AgMnInTe3 (P1)

The starting structure is a calculated one, made by putting other elements into a structure from the Materials Project or the Crystallography Open Database and relaxing it with the learned potential PET-OMat.

Our DFT code relaxed the cell in r2SCAN, with our DFT code's soft PAW datasets, plane waves to 500 eV, Gaussian smearing of 0.02 eV. That geometry also served for the hybrid HSE06 (VASP). A copy was also relaxed with PBEsol (our DFT code).

Computing times, on virtual CPUs of a shared AMD EPYC server
Method | k-points | One run
r2SCAN (our DFT code) | 4×4×3 | 5.7 min on 4 CPUs
PBEsol (our DFT code) | 4×4×3 | 2.2 min on 2 CPUs
r2SCAN+rVV10 (our DFT code) | 4×4×3 | 3.6 min on 2 CPUs
r2SCANh (VASP) | 2×2×2 | not given
HSE06 (VASP) | 2×2×2 | not given
PBEsol+DMFT (w2dynamics) | 8×6×6 | not given
One run is the wall time to compute the 12-atom cell from scratch, at fixed geometry with those k-points, plus any analysis of its bands, orbitals and charges, which differs between methods. DMFT's k-points and times are for primitive cells, which can have fewer atoms, and one run covers its bands and all the iterations of its loop.

To within 0.02 Å, the relaxed crystal has the higher symmetry Cm. In a test of crystals so near a higher symmetry, about one in twenty had stopped over 1 meV per atom short of its minimum. Spin-orbit coupling is left out of the properties listed below, though the crystal holds Te. The formation energy's elemental references include antiferromagnetic fcc Mn. Bulk AgMnInTe3 was computed with one antiparallel order, which can lower its symmetry. At its relaxed geometry under PBEsol, the parallel order ends about 80 meV per magnetic atom higher, and no other order was tried.

Band gap (eV): r2SCAN gives 0.87, HSE06 gives 1.30, PBEsol gives 0.58
Formation energy (eV/atom): r2SCAN gives −0.441, PBEsol gives −0.119
Volume per atom (Å³): r2SCAN gives 33.18, PBEsol gives 31.58
Bulk modulus (GPa): PBEsol gives 43

In r2SCAN the conduction edge is mainly In s, Te s and Te p. Dynamical mean-field theory (PBEsol+DMFT in w2dynamics; U = 6 eV and J = 0.76 eV on Mn d; a static U of 2 eV on Te p) describes the paramagnet at 600 K. Such results depend on U and J, and a gap is typically 0.6 eV off. The paramagnet is an insulator, whose states are 12% Mn d just below the gap and 4% just above. It has a gap of about 0.7 eV and unscreened d moments of up to 4.8 μB.

At 0 K, r2SCAN finds no imaginary vibration at the zone centre.

data_AgMnInTe3
_symmetry_space_group_name_H-M 'P1'
_symmetry_Int_Tables_number 1
_cell_length_a 4.54
_cell_length_b 6.445
_cell_length_c 7.855
_cell_angle_alpha 114.06
_cell_angle_beta 106.78
_cell_angle_gamma 90.01
loop_
_atom_site_label
_atom_site_fract_x
_atom_site_fract_y
_atom_site_fract_z
Mn1 0.3376 0.3418 0.6751
Ag1 0.0009 0.0033 0.002
In1 0.6671 0.6869 0.3342
Te1 0.1712 0.4219 0.3424
Te2 0.4963 0.7511 0.9929
Te3 0.8369 0.1045 0.6731